Relaxed structures: ScAgGa

A uniaxial stress strained ScAgGa along [1-100]. Positive strain is tensile. The atoms and the rest of the lattice relaxed, so that the only stress is the imposed one.

ScAgGa (P-6m2), relaxed in r2SCAN (our DFT code):
{"group": "P-6m2", "cell": {"a": 4.465, "c": 3.195}, "sites": [["Ag", "1d", "1/3", "2/3", 0.5], ["Ga", "1f", "2/3", "1/3", 0.5], ["Sc", "1a", 0, 0, 0]]}

ScAgGa (P-6m2), relaxed in LDA (VASP):
{"group": "P-6m2", "cell": {"a": 4.387, "c": 3.109}, "sites": [["Ag", "1d", "1/3", "2/3", 0.5], ["Ga", "1f", "2/3", "1/3", 0.5], ["Sc", "1a", 0, 0, 0]]}

ScAgGa (P-6m2), relaxed in rSCAN (VASP):
{"group": "P-6m2", "cell": {"a": 4.464, "c": 3.201}, "sites": [["Ag", "1d", "1/3", "2/3", 0.5], ["Ga", "1f", "2/3", "1/3", 0.5], ["Sc", "1a", 0, 0, 0]]}

ScAgGa (P-6m2), relaxed in mBEEF (VASP):
{"group": "P-6m2", "cell": {"a": 4.465, "c": 3.268}, "sites": [["Ag", "1d", "1/3", "2/3", 0.5], ["Ga", "1f", "2/3", "1/3", 0.5], ["Sc", "1a", 0, 0, 0]]}

ScAgGa (P-6m2), relaxed in HSE06 (our DFT code):
{"group": "P-6m2", "cell": {"a": 4.472, "c": 3.234}, "sites": [["Ag", "1d", "1/3", "2/3", 0.5], ["Ga", "1f", "2/3", "1/3", 0.5], ["Sc", "1a", 0, 0, 0]]}

ScAgGa (P-6m2), relaxed in HISS (our DFT code):
{"group": "P-6m2", "cell": {"a": 4.459, "c": 3.236}, "sites": [["Ag", "1d", "1/3", "2/3", 0.5], ["Ga", "1f", "2/3", "1/3", 0.5], ["Sc", "1a", 0, 0, 0]]}

ScAgGa (P-6m2), -0.75% uniaxial strain along [1-100], relaxed in r2SCAN (our DFT code):
{"group": "Amm2", "cell": {"a": 3.203, "b": 4.475, "c": 7.675}, "sites": [["Ag", "2b", 0.5, 0, 0.333], ["Ga", "2b", 0.5, 0, 0.6671], ["Sc", "2a", 0, 0, 0.9999]]}

ScAgGa (P-6m2), -0.75% uniaxial strain along [1-100], relaxed in PBEsol (our DFT code):
{"group": "Amm2", "cell": {"a": 3.152, "b": 4.449, "c": 7.629}, "sites": [["Ag", "2b", 0.5, 0, 0.333], ["Ga", "2b", 0.5, 0, 0.6671], ["Sc", "2a", 0, 0, 0.9999]]}

ScAgGa (P-6m2), -0.75% uniaxial strain along [1-100], relaxed in LDA (VASP):
{"group": "Amm2", "cell": {"a": 3.115, "b": 4.399, "c": 7.542}, "sites": [["Ag", "2b", 0.5, 0, 0.3329], ["Ga", "2b", 0.5, 0, 0.6672], ["Sc", "2a", 0, 0, 0.9999]]}

ScAgGa (P-6m2), -0.75% uniaxial strain along [1-100], relaxed in rSCAN (VASP):
{"group": "Amm2", "cell": {"a": 3.209, "b": 4.474, "c": 7.675}, "sites": [["Ag", "2b", 0.5, 0, 0.3329], ["Ga", "2b", 0.5, 0, 0.6671], ["Sc", "2a", 0, 0, 0]]}

ScAgGa (P-6m2), -0.75% uniaxial strain along [1-100], relaxed in mBEEF (VASP):
{"group": "Amm2", "cell": {"a": 3.249, "b": 4.487, "c": 7.675}, "sites": [["Ag", "2b", 0.5, 0, 0.3322], ["Ga", "2b", 0.5, 0, 0.6694], ["Sc", "2a", 0, 0, 0.9984]]}

ScAgGa (P-6m2), -0.75% uniaxial strain along [1-100], relaxed in HSE06 (our DFT code):
{"group": "Amm2", "cell": {"a": 3.241, "b": 4.482, "c": 7.688}, "sites": [["Ag", "2b", 0.5, 0, 0.3329], ["Ga", "2b", 0.5, 0, 0.6671], ["Sc", "2a", 0, 0, 0]]}

ScAgGa (P-6m2), -0.75% uniaxial strain along [1-100], relaxed in HISS (our DFT code):
{"group": "Amm2", "cell": {"a": 3.242, "b": 4.469, "c": 7.666}, "sites": [["Ag", "2b", 0.5, 0, 0.3329], ["Ga", "2b", 0.5, 0, 0.6671], ["Sc", "2a", 0, 0, 0]]}

ScAgGa (P-6m2), +0.75% uniaxial strain along [1-100], relaxed in r2SCAN (our DFT code):
{"group": "Amm2", "cell": {"a": 3.188, "b": 4.455, "c": 7.791}, "sites": [["Ag", "2b", 0.5, 0, 0.6663], ["Ga", "2b", 0.5, 0, 0.3338], ["Sc", "2a", 0, 0, 0.9999]]}

ScAgGa (P-6m2), +0.75% uniaxial strain along [1-100], relaxed in PBEsol (our DFT code):
{"group": "Amm2", "cell": {"a": 3.141, "b": 4.426, "c": 7.744}, "sites": [["Ag", "2b", 0.5, 0, 0.6663], ["Ga", "2b", 0.5, 0, 0.3338], ["Sc", "2a", 0, 0, 0.9999]]}

ScAgGa (P-6m2), +0.75% uniaxial strain along [1-100], relaxed in LDA (VASP):
{"group": "Amm2", "cell": {"a": 3.103, "b": 4.376, "c": 7.656}, "sites": [["Ag", "2b", 0.5, 0, 0.6663], ["Ga", "2b", 0.5, 0, 0.3338], ["Sc", "2a", 0, 0, 0.9999]]}

ScAgGa (P-6m2), +0.75% uniaxial strain along [1-100], relaxed in rSCAN (VASP):
{"group": "Amm2", "cell": {"a": 3.195, "b": 4.455, "c": 7.791}, "sites": [["Ag", "2b", 0.5, 0, 0.6664], ["Ga", "2b", 0.5, 0, 0.3336], ["Sc", "2a", 0, 0, 0.0001]]}

ScAgGa (P-6m2), +0.75% uniaxial strain along [1-100], relaxed in mBEEF (VASP):
{"group": "Amm2", "cell": {"a": 3.256, "b": 4.456, "c": 7.791}, "sites": [["Ag", "2b", 0.5, 0, 0.6664], ["Ga", "2b", 0.5, 0, 0.3336], ["Sc", "2a", 0, 0, 0]]}

ScAgGa (P-6m2), +0.75% uniaxial strain along [1-100], relaxed in HSE06 (our DFT code):
{"group": "Amm2", "cell": {"a": 3.227, "b": 4.463, "c": 7.804}, "sites": [["Ag", "2b", 0.5, 0, 0.6663], ["Ga", "2b", 0.5, 0, 0.3337], ["Sc", "2a", 0, 0, 0]]}

ScAgGa (P-6m2), +0.75% uniaxial strain along [1-100], relaxed in HISS (our DFT code):
{"group": "Amm2", "cell": {"a": 3.23, "b": 4.45, "c": 7.782}, "sites": [["Ag", "2b", 0.5, 0, 0.6663], ["Ga", "2b", 0.5, 0, 0.3337], ["Sc", "2a", 0, 0, 0]]}

ScAgGa (P-6m2), +1.5% uniaxial strain along [1-100], relaxed in r2SCAN (our DFT code):
{"group": "Amm2", "cell": {"a": 3.182, "b": 4.445, "c": 7.849}, "sites": [["Ag", "2b", 0.5, 0, 0.666], ["Ga", "2b", 0.5, 0, 0.3342], ["Sc", "2a", 0, 0, 0.9998]]}

ScAgGa (P-6m2), +1.5% uniaxial strain along [1-100], relaxed in PBEsol (our DFT code):
{"group": "Amm2", "cell": {"a": 3.135, "b": 4.415, "c": 7.802}, "sites": [["Ag", "2b", 0.5, 0, 0.666], ["Ga", "2b", 0.5, 0, 0.3342], ["Sc", "2a", 0, 0, 0.9997]]}

ScAgGa (P-6m2), +1.5% uniaxial strain along [1-100], relaxed in LDA (VASP):
{"group": "Amm2", "cell": {"a": 3.097, "b": 4.365, "c": 7.713}, "sites": [["Ag", "2b", 0.5, 0, 0.666], ["Ga", "2b", 0.5, 0, 0.3343], ["Sc", "2a", 0, 0, 0.9997]]}

ScAgGa (P-6m2), +1.5% uniaxial strain along [1-100], relaxed in rSCAN (VASP):
{"group": "Amm2", "cell": {"a": 3.188, "b": 4.445, "c": 7.849}, "sites": [["Ag", "2b", 0.5, 0, 0.6661], ["Ga", "2b", 0.5, 0, 0.3338], ["Sc", "2a", 0, 0, 0.0001]]}

ScAgGa (P-6m2), +1.5% uniaxial strain along [1-100], relaxed in mBEEF (VASP):
{"group": "Amm2", "cell": {"a": 3.244, "b": 4.447, "c": 7.849}, "sites": [["Ag", "2b", 0.5, 0, 0.6661], ["Ga", "2b", 0.5, 0, 0.3338], ["Sc", "2a", 0, 0, 0.0001]]}

ScAgGa (P-6m2), +1.5% uniaxial strain along [1-100], relaxed in HSE06 (our DFT code):
{"group": "Amm2", "cell": {"a": 3.22, "b": 4.454, "c": 7.862}, "sites": [["Ag", "2b", 0.5, 0, 0.666], ["Ga", "2b", 0.5, 0, 0.3341], ["Sc", "2a", 0, 0, 0.9999]]}

ScAgGa (P-6m2), +1.5% uniaxial strain along [1-100], relaxed in HISS (our DFT code):
{"group": "Amm2", "cell": {"a": 3.224, "b": 4.442, "c": 7.84}, "sites": [["Ag", "2b", 0.5, 0, 0.666], ["Ga", "2b", 0.5, 0, 0.3341], ["Sc", "2a", 0, 0, 0.9999]]}

ScAgGa (P-6m2), +1.5% uniaxial strain along [1-100], other dimensions held, relaxed in r2SCAN (our DFT code):
{"group": "Amm2", "cell": {"a": 3.195, "b": 4.465, "c": 7.849}, "sites": [["Ag", "2b", 0.5, 0, 0.6662], ["Ga", "2b", 0.5, 0, 0.334], ["Sc", "2a", 0, 0, 0.9998]]}

ScAgGa (P-6m2), +1.5% uniaxial strain along [1-100], other dimensions held, relaxed in PBEsol (our DFT code):
{"group": "Amm2", "cell": {"a": 3.146, "b": 4.438, "c": 7.802}, "sites": [["Ag", "2b", 0.5, 0, 0.6662], ["Ga", "2b", 0.5, 0, 0.334], ["Sc", "2a", 0, 0, 0.9998]]}

ScAgGa (P-6m2), +1.5% uniaxial strain along [1-100], other dimensions held, relaxed in LDA (VASP):
{"group": "Amm2", "cell": {"a": 3.109, "b": 4.387, "c": 7.713}, "sites": [["Ag", "2b", 0.5, 0, 0.6662], ["Ga", "2b", 0.5, 0, 0.334], ["Sc", "2a", 0, 0, 0.9998]]}

ScAgGa (P-6m2), +1.5% uniaxial strain along [1-100], other dimensions held, relaxed in rSCAN (VASP):
{"group": "Amm2", "cell": {"a": 3.2, "b": 4.465, "c": 7.849}, "sites": [["Ag", "2b", 0.5, 0, 0.6662], ["Ga", "2b", 0.5, 0, 0.3338], ["Sc", "2a", 0, 0, 0.9999]]}

ScAgGa (P-6m2), +1.5% uniaxial strain along [1-100], other dimensions held, relaxed in mBEEF (VASP):
{"group": "Amm2", "cell": {"a": 3.268, "b": 4.465, "c": 7.849}, "sites": [["Ag", "2b", 0.5, 0, 0.6663], ["Ga", "2b", 0.5, 0, 0.3336], ["Sc", "2a", 0, 0, 0.0001]]}

ScAgGa (P-6m2), +1.5% uniaxial strain along [1-100], other dimensions held, relaxed in HSE06 (our DFT code):
{"group": "Amm2", "cell": {"a": 3.234, "b": 4.472, "c": 7.862}, "sites": [["Ag", "2b", 0.5, 0, 0.6661], ["Ga", "2b", 0.5, 0, 0.3339], ["Sc", "2a", 0, 0, 0.9999]]}

ScAgGa (P-6m2), +1.5% uniaxial strain along [1-100], other dimensions held, relaxed in HISS (our DFT code):
{"group": "Amm2", "cell": {"a": 3.236, "b": 4.459, "c": 7.84}, "sites": [["Ag", "2b", 0.5, 0, 0.6661], ["Ga", "2b", 0.5, 0, 0.3339], ["Sc", "2a", 0, 0, 0.9999]]}
